Relaxed structures: GaBNP

Films of GaBNP with (11-20) faces were cut to different thicknesses. Each has the bulk's composition, and bare surfaces. Indices refer to the conventional cell of the ordered crystal (R3m). The in-plane lattice was held at the bulk's, and all atoms relaxed.

GaBNP (R3m), relaxed in PBE (VASP):
{"group": "R3m", "cell": {"a": 3.224, "c": 16.046}, "sites": [["B", "3a", 0, 0, 0.952], ["Ga", "3a", 0, 0, 0.4268], ["N", "3a", 0, 0, 0.0498], ["P", "3a", 0, 0, 0.5741]]}

The (11-20) surface of GaBNP (R3m), 4.8 Å film, relaxed in PBE (VASP):
12
Lattice="5.6633 -0.0023 0 -1.8327 5.2741 0 0 0 16.1964" pbc="T T F"
P -1.114 4.872 6.265
N 3.189 2.331 6.52
Ga 2.871 0.456 6.657
B 4.43 2.969 6.735
B 5.539 0.178 8.098
P -0.024 2.175 8.098
Ga 2.143 3.016 8.098
N 2.237 4.96 8.098
Ga 2.871 0.456 9.539
B 4.43 2.969 9.462
N 3.189 2.331 9.676
P -1.114 4.872 9.931

The (11-20) surface of GaBNP (R3m), 6.4 Å film, relaxed in PBE (VASP):
16
Lattice="5.6633 -0.0023 0 -1.8327 5.2741 0 0 0 17.7946" pbc="T T F"
P -1.12 4.867 6.263
N 3.172 2.331 6.551
Ga 2.835 0.458 6.729
B 4.421 2.974 6.768
B 5.508 0.211 8.038
Ga 2.125 3.033 8.039
P -0.059 2.197 8.096
N 2.215 4.987 8.088
N 3.131 2.35 9.706
P -0.975 4.834 9.699
Ga 3.042 0.396 9.756
B 4.592 2.848 9.756
B 5.338 0.337 11.026
Ga 1.918 3.095 11.066
N 2.256 4.968 11.243
P -0.204 2.23 11.531

The (11-20) surface of GaBNP (R3m), 8.0 Å film, relaxed in PBE (VASP):
20
Lattice="5.6633 -0.0023 0 -1.8327 5.2741 0 0 0 19.3928" pbc="T T F"
P -1.14 4.877 6.257
N 3.151 2.336 6.547
Ga 2.821 0.463 6.708
B 4.398 2.98 6.75
B 5.509 0.212 8.046
P -0.065 2.202 8.063
Ga 2.12 3.025 8.072
N 2.204 4.984 8.084
Ga 3.062 0.383 9.696
N 3.118 2.369 9.696
B 4.581 2.868 9.696
P -1.012 4.863 9.696
B 5.509 0.212 11.347
P -0.065 2.202 11.33
Ga 2.12 3.025 11.321
N 2.204 4.984 11.309
B 4.398 2.98 12.643
Ga 2.821 0.463 12.684
N 3.151 2.336 12.846
P -1.14 4.877 13.136

The (11-20) surface of GaBNP (R3m), 9.6 Å film, relaxed in PBE (VASP):
24
Lattice="5.6633 -0.0023 0 -1.8327 5.2741 0 0 0 20.991" pbc="T T F"
P -1.15 4.879 6.251
N 3.144 2.338 6.549
Ga 2.811 0.464 6.709
B 4.391 2.985 6.748
B 5.494 0.218 8.035
P -0.074 2.205 8.058
Ga 2.109 3.031 8.062
N 2.191 4.988 8.084
Ga 3.053 0.378 9.717
N 3.111 2.364 9.692
B 4.583 2.87 9.7
P -1.014 4.865 9.669
B 5.499 0.233 11.291
P -0.098 2.228 11.322
Ga 2.136 3.015 11.274
N 2.195 5.001 11.299
Ga 3.025 0.394 12.929
N 3.107 2.351 12.907
P -0.991 4.842 12.933
B 4.577 2.855 12.956
B 5.308 0.348 14.243
Ga 1.894 3.101 14.282
N 2.227 4.975 14.442
P -0.234 2.242 14.74
